Relaxed structures: YCuO2

Films of YCuO2 with (11-20) faces were cut to different thicknesses. Each has the bulk's composition, and bare surfaces. The in-plane lattice was held at the bulk's, and all atoms relaxed.

The (11-20) surface of YCuO2 (P63/mmc), 3.5 Å film, relaxed in HSE06:
16
Lattice="11.3834 0 0 0 6.1084 0 0 0 14.7574" pbc="T T F"
O 6.74 1.327 6.404
Cu 8.538 1.313 6.375
O 10.335 1.327 6.404
O 1.048 4.781 6.404
Cu 2.846 4.796 6.375
O 4.644 4.781 6.404
Y 0 3.054 7.093
Y 5.692 3.054 7.093
Y 0 0 7.664
Y 5.692 0 7.664
O 1.048 1.727 8.353
Cu 2.846 1.741 8.382
O 4.644 1.727 8.353
O 6.74 4.381 8.353
Cu 8.538 4.367 8.382
O 10.335 4.381 8.353

The (11-20) surface of YCuO2 (P63/mmc), 3.5 Å film, relaxed in PBEsol:
16
Lattice="11.2528 0 0 0 6.0877 0 0 0 14.7574" pbc="T T F"
O 6.66 1.268 6.413
O 10.219 1.268 6.413
O 1.034 4.82 6.413
O 4.593 4.82 6.413
Cu 8.44 1.261 6.473
Cu 2.813 4.827 6.473
Y 0 3.044 7.02
Y 5.626 3.044 7.02
Y 0 0 7.738
Y 5.626 0 7.738
O 1.034 1.776 8.344
Cu 2.813 1.783 8.284
O 4.593 1.776 8.344
O 6.66 4.312 8.344
Cu 8.44 4.304 8.284
O 10.219 4.312 8.344

The (11-20) surface of YCuO2 (P63/mmc), 3.5 Å film, relaxed in r2SCAN:
16
Lattice="11.33 0 0 0 6.1193 0 0 0 14.7574" pbc="T T F"
O 6.712 1.264 6.429
O 10.283 1.264 6.429
O 1.047 4.856 6.429
O 4.618 4.856 6.429
Cu 8.498 1.254 6.468
Cu 2.833 4.865 6.468
Y 0 3.06 6.995
Y 5.665 3.06 6.995
Y 0 0 7.762
Y 5.665 0 7.762
O 1.047 1.796 8.329
Cu 2.833 1.805 8.29
O 4.618 1.796 8.329
O 6.712 4.323 8.329
Cu 8.498 4.314 8.29
O 10.283 4.323 8.329

The (11-20) surface of YCuO2 (P63/mmc), 5.3 Å film, relaxed in HSE06:
24
Lattice="11.3834 0 0 0 6.1084 0 0 0 16.5148" pbc="T T F"
O 6.732 1.189 6.61
Cu 8.538 1.208 6.606
O 10.343 1.189 6.61
Y 0 3.054 6.622
Y 5.692 3.054 6.622
O 1.041 4.919 6.61
Cu 2.846 4.901 6.606
O 4.651 4.919 6.61
Y 0 0 8.257
Y 5.692 0 8.257
O 1.042 2.082 8.257
O 4.65 2.082 8.257
Cu 2.846 2.191 8.257
Cu 8.538 3.917 8.257
O 6.734 4.026 8.257
O 10.341 4.026 8.257
O 6.732 1.189 9.905
Cu 8.538 1.208 9.909
O 10.343 1.189 9.905
Y 0 3.054 9.892
Y 5.692 3.054 9.892
O 1.041 4.919 9.905
Cu 2.846 4.901 9.909
O 4.651 4.919 9.905

The (11-20) surface of YCuO2 (P63/mmc), 5.3 Å film, relaxed in PBEsol:
24
Lattice="11.2528 0 0 0 6.0877 0 0 0 16.5148" pbc="T T F"
O 6.655 1.169 6.62
O 10.224 1.169 6.62
Y 0 3.044 6.624
Y 5.626 3.044 6.624
O 1.029 4.919 6.62
O 4.598 4.919 6.62
Cu 8.44 1.287 6.732
Cu 2.813 4.801 6.732
Y 0 0 8.257
Y 5.626 0 8.257
O 1.034 2.085 8.257
O 4.592 2.085 8.257
Cu 2.813 2.42 8.257
Cu 8.44 3.667 8.257
O 6.66 4.003 8.257
O 10.219 4.003 8.257
Cu 8.44 1.287 9.783
Cu 2.813 4.801 9.783
O 6.655 1.169 9.894
O 10.224 1.169 9.894
Y 0 3.044 9.89
Y 5.626 3.044 9.89
O 1.029 4.919 9.894
O 4.598 4.919 9.894

The (11-20) surface of YCuO2 (P63/mmc), 5.3 Å film, relaxed in r2SCAN:
24
Lattice="11.33 0 0 0 6.1193 0 0 0 16.5148" pbc="T T F"
O 6.705 1.182 6.616
O 10.29 1.182 6.616
Y 0 3.06 6.611
Y 5.665 3.06 6.611
O 1.04 4.938 6.616
O 4.625 4.938 6.616
Cu 8.498 1.263 6.681
Cu 2.833 4.856 6.681
Y 0 0 8.257
Y 5.665 0 8.257
O 1.041 2.095 8.257
O 4.624 2.095 8.257
Cu 2.833 2.316 8.257
Cu 8.498 3.803 8.257
O 6.706 4.024 8.257
O 10.289 4.024 8.257
Cu 8.498 1.263 9.834
Cu 2.833 4.856 9.834
O 6.705 1.182 9.899
O 10.29 1.182 9.899
Y 0 3.06 9.904
Y 5.665 3.06 9.904
O 1.04 4.938 9.899
O 4.625 4.938 9.899

The (11-20) surface of YCuO2 (P63/mmc), 7.0 Å film, relaxed in HSE06:
32
Lattice="11.3834 0 0 0 6.1084 0 0 0 18.2721" pbc="T T F"
O 6.737 1.189 6.559
Cu 8.538 1.186 6.551
O 10.338 1.189 6.559
O 1.046 4.919 6.559
Cu 2.846 4.922 6.551
O 4.646 4.919 6.559
Y 0 3.054 6.739
Y 5.692 3.054 6.739
Y 0 0 8.071
Y 5.692 0 8.071
O 1.034 2.036 8.298
O 4.658 2.036 8.298
Cu 2.846 2.058 8.322
Cu 8.538 4.05 8.322
O 6.725 4.073 8.298
O 10.35 4.073 8.298
O 6.725 1.019 9.974
Cu 8.538 0.996 9.95
O 10.35 1.019 9.974
O 1.034 5.09 9.974
Cu 2.846 5.113 9.95
O 4.658 5.09 9.974
Y 0 3.054 10.201
Y 5.692 3.054 10.201
Y 0 0 11.533
Y 5.692 0 11.533
O 1.046 1.865 11.713
Cu 2.846 1.868 11.721
O 4.646 1.865 11.713
O 6.737 4.243 11.713
Cu 8.538 4.24 11.721
O 10.338 4.243 11.713

The (11-20) surface of YCuO2 (P63/mmc), 7.0 Å film, relaxed in PBEsol:
32
Lattice="11.2528 0 0 0 6.0877 0 0 0 18.2721" pbc="T T F"
O 6.659 1.173 6.566
O 10.22 1.173 6.566
O 1.033 4.915 6.566
O 4.594 4.915 6.566
Cu 8.44 1.209 6.666
Y 0 3.044 6.738
Y 5.626 3.044 6.738
Cu 2.813 4.879 6.666
Y 0 0 8.086
Y 5.626 0 8.086
O 1.019 2.035 8.308
O 4.608 2.035 8.308
O 6.645 4.053 8.308
O 10.234 4.053 8.308
Cu 2.813 2.085 8.369
Cu 8.44 4.002 8.369
Cu 8.44 0.958 9.904
Cu 2.813 5.129 9.904
O 6.645 1.009 9.965
O 10.234 1.009 9.965
O 1.019 5.079 9.965
O 4.608 5.079 9.965
Y 0 3.044 10.186
Y 5.626 3.044 10.186
Y 0 0 11.534
Y 5.626 0 11.534
Cu 2.813 1.835 11.606
Cu 8.44 4.253 11.606
O 1.033 1.871 11.706
O 4.594 1.871 11.706
O 6.659 4.217 11.706
O 10.22 4.217 11.706

The (11-20) surface of YCuO2 (P63/mmc), 7.0 Å film, relaxed in r2SCAN:
32
Lattice="11.33 0 0 0 6.1193 0 0 0 18.2721" pbc="T T F"
O 6.709 1.183 6.56
Cu 8.498 1.207 6.621
O 10.286 1.183 6.56
O 1.044 4.937 6.56
Cu 2.833 4.913 6.621
O 4.621 4.937 6.56
Y 0 3.06 6.719
Y 5.665 3.06 6.719
Y 0 0 8.083
Y 5.665 0 8.083
O 1.03 2.046 8.299
O 4.635 2.046 8.299
Cu 2.833 2.085 8.34
Cu 8.498 4.034 8.34
O 6.695 4.073 8.299
O 10.3 4.073 8.299
Cu 8.498 0.975 9.932
Cu 2.833 5.144 9.932
O 6.695 1.013 9.973
O 10.3 1.013 9.973
O 1.03 5.106 9.973
O 4.635 5.106 9.973
Y 0 3.06 10.189
Y 5.665 3.06 10.189
Y 0 0 11.553
Y 5.665 0 11.553
O 1.044 1.877 11.712
Cu 2.833 1.853 11.651
O 4.621 1.877 11.712
O 6.709 4.242 11.712
O 10.286 4.242 11.712
Cu 8.498 4.266 11.651

The (11-20) surface of YCuO2 (P63/mmc), 8.8 Å film, relaxed in HSE06:
40
Lattice="11.3834 0 0 0 6.1084 0 0 0 20.0295" pbc="T T F"
O 6.738 1.186 6.595
Cu 8.538 1.189 6.583
O 10.337 1.186 6.595
O 1.046 4.923 6.595
Cu 2.846 4.919 6.583
O 4.645 4.923 6.595
Y 0 3.054 6.659
Y 5.692 3.054 6.659
Y 0 0 8.166
Y 5.692 0 8.166
O 1.038 2.057 8.248
O 4.653 2.057 8.248
O 6.73 4.052 8.248
O 10.345 4.052 8.248
Cu 2.846 2.1 8.262
Cu 8.538 4.008 8.262
O 6.707 1.025 10.015
Cu 8.538 1.04 10.015
O 10.368 1.025 10.015
Y 0 3.054 10.015
Y 5.692 3.054 10.015
O 1.015 5.083 10.015
Cu 2.846 5.068 10.015
O 4.676 5.083 10.015
O 1.038 2.057 11.781
Cu 2.846 2.1 11.768
O 4.653 2.057 11.781
Cu 8.538 4.008 11.768
O 6.73 4.052 11.781
O 10.345 4.052 11.781
Y 0 0 11.864
Y 5.692 0 11.864
O 6.738 1.186 13.434
Cu 8.538 1.189 13.446
O 10.337 1.186 13.434
Y 0 3.054 13.37
Y 5.692 3.054 13.37
O 1.046 4.923 13.434
Cu 2.846 4.919 13.446
O 4.645 4.923 13.434

The (11-20) surface of YCuO2 (P63/mmc), 8.8 Å film, relaxed in PBEsol:
40
Lattice="11.2528 0 0 0 6.0877 0 0 0 20.0295" pbc="T T F"
O 6.66 1.167 6.611
O 10.219 1.167 6.611
O 1.033 4.92 6.611
O 4.593 4.92 6.611
Cu 8.44 1.246 6.694
Y 0 3.044 6.661
Y 5.626 3.044 6.661
Cu 2.813 4.842 6.694
Y 0 0 8.179
Y 5.626 0 8.179
O 1.026 2.054 8.254
O 4.601 2.054 8.254
Cu 2.813 2.204 8.284
Cu 8.44 3.883 8.284
O 6.652 4.034 8.254
O 10.227 4.034 8.254
O 6.628 1.021 10.015
O 10.251 1.021 10.015
Cu 8.44 1.105 10.015
Y 0 3.044 10.015
Y 5.626 3.044 10.015
Cu 2.813 4.983 10.015
O 1.002 5.067 10.015
O 4.624 5.067 10.015
Cu 2.813 2.204 11.746
Cu 8.44 3.883 11.746
O 1.026 2.054 11.776
O 4.601 2.054 11.776
O 6.652 4.034 11.776
O 10.227 4.034 11.776
Y 0 0 11.85
Y 5.626 0 11.85
Cu 8.44 1.246 13.335
Cu 2.813 4.842 13.335
O 6.66 1.167 13.419
O 10.219 1.167 13.419
Y 0 3.044 13.369
Y 5.626 3.044 13.369
O 1.033 4.92 13.419
O 4.593 4.92 13.419

The (11-20) surface of YCuO2 (P63/mmc), 8.8 Å film, relaxed in r2SCAN:
40
Lattice="11.33 0 0 0 6.1193 0 0 0 20.0295" pbc="T T F"
O 6.71 1.179 6.597
Cu 8.498 1.225 6.644
O 10.285 1.179 6.597
Y 0 3.06 6.64
Y 5.665 3.06 6.64
O 1.045 4.94 6.597
Cu 2.833 4.894 6.644
O 4.62 4.94 6.597
Y 0 0 8.17
Y 5.665 0 8.17
O 1.036 2.065 8.245
O 4.629 2.065 8.245
O 6.701 4.055 8.245
O 10.294 4.055 8.245
Cu 2.833 2.153 8.265
Cu 8.498 3.966 8.265
O 6.678 1.026 10.015
O 10.317 1.026 10.015
Cu 8.498 1.068 10.015
Y 0 3.06 10.015
Y 5.665 3.06 10.015
O 1.013 5.094 10.015
Cu 2.833 5.051 10.015
O 4.652 5.094 10.015
O 1.036 2.065 11.785
O 4.629 2.065 11.785
Cu 2.833 2.153 11.764
Cu 8.498 3.966 11.764
O 6.701 4.055 11.785
O 10.294 4.055 11.785
Y 0 0 11.86
Y 5.665 0 11.86
O 6.71 1.179 13.433
Cu 8.498 1.225 13.386
O 10.285 1.179 13.433
Y 0 3.06 13.389
Y 5.665 3.06 13.389
O 1.045 4.94 13.433
Cu 2.833 4.894 13.386
O 4.62 4.94 13.433
